Relaxed structures: TaP

A uniaxial stress strained TaP along [100]. Positive strain is tensile. The atoms and the rest of the lattice relaxed, so that the only stress is the imposed one.

TaP (I41md), relaxed in rSCAN (VASP):
{"group": "I4_1md", "cell": {"a": 3.321, "c": 11.4}, "sites": [["P", "4a", 0, 0, 0.8337], ["Ta", "4a", 0, 0, 0.2503]]}

TaP (I41md), -0.8% uniaxial strain along [100], relaxed in r2SCAN (VASP):
{"group": "Imm2", "cell": {"a": 3.297, "b": 3.333, "c": 11.438}, "sites": [["P", "2a", 0, 0, 0.8336], ["P", "2b", 0, 0.5, 0.0839], ["Ta", "2a", 0, 0, 0.2501], ["Ta", "2b", 0, 0.5, 0.5004]]}

TaP (I41md), -0.8% uniaxial strain along [100], relaxed in PBEsol (VASP):
{"group": "Imm2", "cell": {"a": 3.284, "b": 3.319, "c": 11.322}, "sites": [["P", "2a", 0, 0, 0.8334], ["P", "2b", 0, 0.5, 0.0837], ["Ta", "2a", 0, 0, 0.2503], ["Ta", "2b", 0, 0.5, 0.5007]]}

TaP (I41md), -0.8% uniaxial strain along [100], relaxed in rSCAN (VASP):
{"group": "Imm2", "cell": {"a": 3.295, "b": 3.331, "c": 11.428}, "sites": [["P", "2a", 0, 0, 0.8336], ["P", "2b", 0, 0.5, 0.0839], ["Ta", "2a", 0, 0, 0.2501], ["Ta", "2b", 0, 0.5, 0.5004]]}

TaP (I41md), -1.6% uniaxial strain along [100], relaxed in r2SCAN (VASP):
{"group": "Imm2", "cell": {"a": 3.27, "b": 3.341, "c": 11.471}, "sites": [["P", "2a", 0, 0, 0.8336], ["P", "2b", 0, 0.5, 0.0842], ["Ta", "2a", 0, 0, 0.2497], ["Ta", "2b", 0, 0.5, 0.5005]]}

TaP (I41md), -1.6% uniaxial strain along [100], relaxed in PBEsol (VASP):
{"group": "Imm2", "cell": {"a": 3.258, "b": 3.328, "c": 11.352}, "sites": [["P", "2a", 0, 0, 0.8333], ["P", "2b", 0, 0.5, 0.084], ["Ta", "2a", 0, 0, 0.25], ["Ta", "2b", 0, 0.5, 0.5007]]}

TaP (I41md), -1.6% uniaxial strain along [100], relaxed in rSCAN (VASP):
{"group": "Imm2", "cell": {"a": 3.268, "b": 3.339, "c": 11.458}, "sites": [["P", "2a", 0, 0, 0.8336], ["P", "2b", 0, 0.5, 0.0842], ["Ta", "2a", 0, 0, 0.2498], ["Ta", "2b", 0, 0.5, 0.5005]]}

TaP (I41md), -2.4% uniaxial strain along [100], relaxed in r2SCAN (VASP):
{"group": "Imm2", "cell": {"a": 3.244, "b": 3.348, "c": 11.51}, "sites": [["P", "2a", 0, 0, 0.8336], ["P", "2b", 0, 0.5, 0.0844], ["Ta", "2a", 0, 0, 0.2495], ["Ta", "2b", 0, 0.5, 0.5005]]}

TaP (I41md), -2.4% uniaxial strain along [100], relaxed in PBEsol (VASP):
{"group": "Imm2", "cell": {"a": 3.231, "b": 3.34, "c": 11.37}, "sites": [["P", "2a", 0, 0, 0.8332], ["P", "2b", 0, 0.5, 0.0843], ["Ta", "2a", 0, 0, 0.2497], ["Ta", "2b", 0, 0.5, 0.5009]]}

TaP (I41md), -2.4% uniaxial strain along [100], relaxed in LDA (GPAW):
{"group": "Imm2", "cell": {"a": 3.211, "b": 3.319, "c": 11.305}, "sites": [["P", "2a", 0, 0, 0.8332], ["P", "2b", 0, 0.5, 0.0843], ["Ta", "2a", 0, 0, 0.2497], ["Ta", "2b", 0, 0.5, 0.5009]]}

TaP (I41md), -2.4% uniaxial strain along [100], relaxed in rSCAN (VASP):
{"group": "Imm2", "cell": {"a": 3.241, "b": 3.348, "c": 11.491}, "sites": [["P", "2a", 0, 0, 0.8336], ["P", "2b", 0, 0.5, 0.0844], ["Ta", "2a", 0, 0, 0.2494], ["Ta", "2b", 0, 0.5, 0.5006]]}

TaP (I41md), -2.4% uniaxial strain along [100], other dimensions held, relaxed in r2SCAN (VASP):
{"group": "Imm2", "cell": {"a": 3.244, "b": 3.323, "c": 11.411}, "sites": [["P", "2a", 0, 0, 0.8336], ["P", "2b", 0, 0.5, 0.0842], ["Ta", "2a", 0, 0, 0.2497], ["Ta", "2b", 0, 0.5, 0.5005]]}

TaP (I41md), -2.4% uniaxial strain along [100], other dimensions held, relaxed in PBEsol (VASP):
{"group": "Imm2", "cell": {"a": 3.231, "b": 3.311, "c": 11.288}, "sites": [["P", "2a", 0, 0, 0.8333], ["P", "2b", 0, 0.5, 0.0841], ["Ta", "2a", 0, 0, 0.2499], ["Ta", "2b", 0, 0.5, 0.5008]]}

TaP (I41md), -2.4% uniaxial strain along [100], other dimensions held, relaxed in rSCAN (VASP):
{"group": "Imm2", "cell": {"a": 3.241, "b": 3.321, "c": 11.401}, "sites": [["P", "2a", 0, 0, 0.8336], ["P", "2b", 0, 0.5, 0.0842], ["Ta", "2a", 0, 0, 0.2497], ["Ta", "2b", 0, 0.5, 0.5005]]}
